Relaxed structures: RhCuAl2

Films of RhCuAl2 with (010) faces were cut to different thicknesses. Each has the bulk's composition, and bare surfaces. Indices refer to the conventional cell of the ordered crystal (C2/m). On the hexagonal axes of the simpler crystal in which Cu and Rh aren't told apart, (010) is of the type {11-20}. The in-plane lattice was held at the bulk's, and all atoms relaxed.

The (010) surface of RhCuAl2 (C2/m), 4.3 Å film, relaxed in PBEsol:
12
Lattice="4.7095 -0.0033 0 -1.7458 8.0315 0 0 0 15.8503" pbc="T T F"
Al 0.76 1.976 6.495
Al 2.204 6.053 6.495
Rh 2.355 -0.002 6.554
Cu -0.873 4.016 6.707
Cu 0 0 7.925
Al 3.068 1.927 7.925
Rh 1.482 4.014 7.925
Al -0.104 6.101 7.925
Cu -0.873 4.016 9.143
Rh 2.355 -0.002 9.296
Al 0.76 1.976 9.355
Al 2.204 6.053 9.355

The (010) surface of RhCuAl2 (C2/m), 5.7 Å film, relaxed in PBEsol:
16
Lattice="4.7095 -0.0033 0 -1.7458 8.0315 0 0 0 17.2755" pbc="T T F"
Al 0.746 1.955 6.492
Al 2.217 6.073 6.492
Rh 2.355 -0.002 6.696
Cu -0.873 4.016 6.694
Rh 1.482 4.014 7.744
Al 3.081 1.966 7.908
Al -0.117 6.062 7.908
Cu 0 0 7.973
Cu -0.873 4.016 9.303
Al 0.756 2.047 9.367
Al 2.208 5.981 9.367
Rh 2.355 -0.002 9.532
Cu 0 0 10.582
Rh 1.482 4.014 10.579
Al 3.09 2.057 10.784
Al -0.126 5.971 10.784

The (010) surface of RhCuAl2 (C2/m), 7.1 Å film, relaxed in PBEsol:
20
Lattice="4.7095 -0.0033 0 -1.7458 8.0315 0 0 0 18.7007" pbc="T T F"
Al 0.752 1.978 6.519
Al 2.212 6.05 6.519
Rh 2.355 -0.002 6.573
Cu -0.873 4.016 6.78
Cu 0 0 7.912
Al 3.068 1.942 7.872
Rh 1.482 4.014 7.87
Al -0.104 6.087 7.872
Rh 2.355 -0.002 9.35
Al 0.744 2.026 9.35
Cu -0.873 4.016 9.35
Al 2.22 6.003 9.35
Cu 0 0 10.789
Al 3.068 1.942 10.829
Rh 1.482 4.014 10.831
Al -0.104 6.087 10.829
Cu -0.873 4.016 11.921
Rh 2.355 -0.002 12.128
Al 0.752 1.978 12.182
Al 2.212 6.05 12.182

The (010) surface of RhCuAl2 (C2/m), 8.6 Å film, relaxed in PBEsol:
24
Lattice="4.7095 -0.0033 0 -1.7458 8.0315 0 0 0 20.1258" pbc="T T F"
Al 0.741 1.952 6.495
Al 2.223 6.076 6.495
Rh 2.355 -0.002 6.666
Cu -0.873 4.016 6.715
Rh 1.482 4.014 7.794
Al 3.077 1.964 7.897
Al -0.113 6.064 7.897
Cu 0 0 7.974
Al 0.754 2.023 9.328
Cu -0.873 4.016 9.317
Al 2.21 6.005 9.328
Rh 2.355 -0.002 9.464
Rh 1.482 4.014 10.662
Cu 0 0 10.809
Al 3.082 1.989 10.798
Al -0.119 6.039 10.798
Al 0.76 2.048 12.229
Cu -0.873 4.016 12.152
Al 2.204 5.98 12.229
Rh 2.355 -0.002 12.331
Cu 0 0 13.41
Rh 1.482 4.014 13.46
Al 3.096 2.06 13.631
Al -0.132 5.968 13.631
